Relaxed structures: SeO2

Shear strain was applied to SeO2 between [110] and [001]. The strain is the decrease of the right angle between them, in hundredths of a radian. Only the atoms relaxed in the strained cells.

SeO2 (P42/mbc), +0.75% shear strain between [110] and [001], relaxed in r2SCAN+D3(BJ):
{"group": "C2/c", "cell": {"a": 11.779, "b": 11.779, "c": 5.073, "beta": 90.43}, "sites": [["O", "4e", 0, 0.3617, 0.75], ["O", "4e", 0, 0.3618, 0.25], ["O", "8f", 0.1347, 0.1921, 0.9998], ["O", "8f", 0.1382, 0.0009, 0.7468], ["O", "8f", 0.1921, 0.3653, 0.5029], ["Se", "8f", 0.0786, 0.2864, 0.5013], ["Se", "8f", 0.2136, 0.0786, 0.9998]]}

SeO2 (P42/mbc), +0.75% shear strain between [110] and [001], relaxed in rVV10:
{"group": "C2/c", "cell": {"a": 11.846, "b": 11.846, "c": 5.183, "beta": 90.43}, "sites": [["O", "4e", 0, 0.3687, 0.75], ["O", "4e", 0, 0.3688, 0.25], ["O", "8f", 0.1311, 0.1958, 0.0017], ["O", "8f", 0.1312, 0.0016, 0.7469], ["O", "8f", 0.1958, 0.3689, 0.5032], ["Se", "8f", 0.0793, 0.2904, 0.5013], ["Se", "8f", 0.2096, 0.0793, 0.001]]}

SeO2 (P42/mbc), +0.75% shear strain between [110] and [001], relaxed in HSE06+D3(BJ):
{"group": "C2/c", "cell": {"a": 11.713, "b": 11.713, "c": 5.027, "beta": 90.43}, "sites": [["O", "4e", 0, 0.3633, 0.75], ["O", "4e", 0, 0.3633, 0.25], ["O", "8f", 0.1329, 0.1922, 0.9999], ["O", "8f", 0.1367, 0.0008, 0.7471], ["O", "8f", 0.1922, 0.3671, 0.503], ["Se", "8f", 0.0782, 0.2886, 0.5013], ["Se", "8f", 0.2114, 0.0782, 0.0001]]}

SeO2 (P42/mbc), +1.5% shear strain between [110] and [001], relaxed in r2SCAN+D3(BJ):
{"group": "C2/c", "cell": {"a": 11.779, "b": 11.779, "c": 5.073, "beta": 90.86}, "sites": [["O", "4e", 0, 0.1381, 0.25], ["O", "4e", 0, 0.1383, 0.75], ["O", "8f", 0.1346, 0.3079, 0.9998], ["O", "8f", 0.1382, 0.4982, 0.7437], ["O", "8f", 0.1921, 0.1347, 0.5059], ["Se", "8f", 0.0786, 0.2137, 0.5026], ["Se", "8f", 0.2136, 0.4214, 0.9998]]}

SeO2 (P42/mbc), +1.5% shear strain between [110] and [001], relaxed in rVV10:
{"group": "C2/c", "cell": {"a": 11.846, "b": 11.846, "c": 5.183, "beta": 90.86}, "sites": [["O", "4e", 0, 0.1311, 0.25], ["O", "4e", 0, 0.1313, 0.75], ["O", "8f", 0.1311, 0.3042, 0.0033], ["O", "8f", 0.1312, 0.4968, 0.7439], ["O", "8f", 0.1958, 0.1311, 0.5064], ["Se", "8f", 0.0793, 0.2096, 0.5025], ["Se", "8f", 0.2096, 0.4207, 0.0019]]}

SeO2 (P42/mbc), +1.5% shear strain between [110] and [001], relaxed in HSE06+D3(BJ):
{"group": "C2/c", "cell": {"a": 11.713, "b": 11.713, "c": 5.027, "beta": 90.86}, "sites": [["O", "4e", 0, 0.1366, 0.25], ["O", "4e", 0, 0.1368, 0.75], ["O", "8f", 0.1329, 0.3078, 0.9998], ["O", "8f", 0.1367, 0.4983, 0.7443], ["O", "8f", 0.1922, 0.1329, 0.5061], ["Se", "8f", 0.0782, 0.2114, 0.5026], ["Se", "8f", 0.2114, 0.4218, 0.0002]]}

SeO2 (P42/mbc), +2.25% shear strain between [110] and [001], relaxed in r2SCAN+D3(BJ):
{"group": "C2/c", "cell": {"a": 11.78, "b": 11.779, "c": 5.074, "beta": 91.29}, "sites": [["O", "4e", 0, 0.138, 0.25], ["O", "4e", 0, 0.1382, 0.75], ["O", "8f", 0.1346, 0.3079, 0.9997], ["O", "8f", 0.1382, 0.4973, 0.7408], ["O", "8f", 0.1922, 0.1347, 0.5088], ["Se", "8f", 0.0786, 0.2136, 0.5038], ["Se", "8f", 0.2136, 0.4214, 0.9999]]}

SeO2 (P42/mbc), +2.25% shear strain between [110] and [001], relaxed in rVV10:
{"group": "C2/c", "cell": {"a": 11.847, "b": 11.846, "c": 5.183, "beta": 91.29}, "sites": [["O", "4e", 0, 0.131, 0.25], ["O", "4e", 0, 0.1313, 0.75], ["O", "8f", 0.131, 0.3043, 0.0037], ["O", "8f", 0.1312, 0.4956, 0.7403], ["O", "8f", 0.1958, 0.1311, 0.5096], ["Se", "8f", 0.0793, 0.2096, 0.5039], ["Se", "8f", 0.2095, 0.4207, 0.0019]]}

SeO2 (P42/mbc), +2.25% shear strain between [110] and [001], relaxed in HSE06+D3(BJ):
{"group": "C2/c", "cell": {"a": 11.713, "b": 11.713, "c": 5.027, "beta": 91.29}, "sites": [["O", "4e", 0, 0.1366, 0.25], ["O", "4e", 0, 0.1368, 0.75], ["O", "8f", 0.1329, 0.3079, 0.9996], ["O", "8f", 0.1367, 0.4975, 0.7414], ["O", "8f", 0.1922, 0.133, 0.5091], ["Se", "8f", 0.0781, 0.2114, 0.5038], ["Se", "8f", 0.2114, 0.4219, 0.0001]]}
